Relaxed structures: MnRh6Ga

In MnRh6Ga, one Ga atom in 4 was replaced by Si or In. All runs used one cell of 32 atoms, in which the atoms and the lattice relaxed.

MnRh6Ga (Pmmm), spin-polarized, relaxed in PBEsol:
{"group": "Pmmm", "cell": {"a": 3.759, "b": 5.324, "c": 5.326}, "sites": [["Ga", "1g", 0, 0.5, 0.5], ["Mn", "1a", 0, 0, 0], ["Rh", "1c", 0, 0, 0.5], ["Rh", "1e", 0, 0.5, 0], ["Rh", "4v", 0.5, 0.2464, 0.2465]]}

Si substituting for Ga in MnRh6Ga (Pmmm), 1 in 4, spin-polarized, relaxed in PBEsol:
{"group": "Fmm2", "cell": {"a": 7.519, "b": 10.626, "c": 21.261}, "sites": [["Ga", "4a", 0, 0, 0.125], ["Ga", "4a", 0, 0, 0.3752], ["Ga", "4a", 0, 0, 0.8748], ["Mn", "8c", 0, 0.2496, 0.2501], ["Mn", "8c", 0, 0.2496, 0.9998], ["Rh", "4a", 0, 0, 0.0001], ["Rh", "4a", 0, 0, 0.2499], ["Rh", "4a", 0, 0, 0.5022], ["Rh", "4a", 0, 0, 0.7477], ["Rh", "8c", 0, 0.2465, 0.625], ["Rh", "8c", 0, 0.25, 0.375], ["Rh", "16e", 0.2491, 0.1261, 0.5623], ["Rh", "16e", 0.2491, 0.1261, 0.6877], ["Rh", "16e", 0.2495, 0.1266, 0.8114], ["Rh", "16e", 0.2495, 0.1267, 0.4386], ["Si", "4a", 0, 0, 0.625]]}

In substituting for Ga in MnRh6Ga (Pmmm), 1 in 4, spin-polarized, relaxed in PBEsol:
{"group": "Fmm2", "cell": {"a": 7.541, "b": 10.697, "c": 21.407}, "sites": [["Ga", "4a", 0, 0, 0.1244], ["Ga", "4a", 0, 0, 0.6256], ["Ga", "4a", 0, 0, 0.875], ["In", "4a", 0, 0, 0.375], ["Mn", "8c", 0, 0.2487, 0.2496], ["Mn", "8c", 0, 0.2488, 0.5006], ["Rh", "4a", 0, 0, 0.0008], ["Rh", "4a", 0, 0, 0.2471], ["Rh", "4a", 0, 0, 0.5029], ["Rh", "4a", 0, 0, 0.7492], ["Rh", "8c", 0, 0.2459, 0.8749], ["Rh", "8c", 0, 0.25, 0.625], ["Rh", "16e", 0.2461, 0.1282, 0.9398], ["Rh", "16e", 0.2462, 0.1283, 0.8102], ["Rh", "16e", 0.2496, 0.127, 0.0621], ["Rh", "16e", 0.2496, 0.127, 0.6878]]}
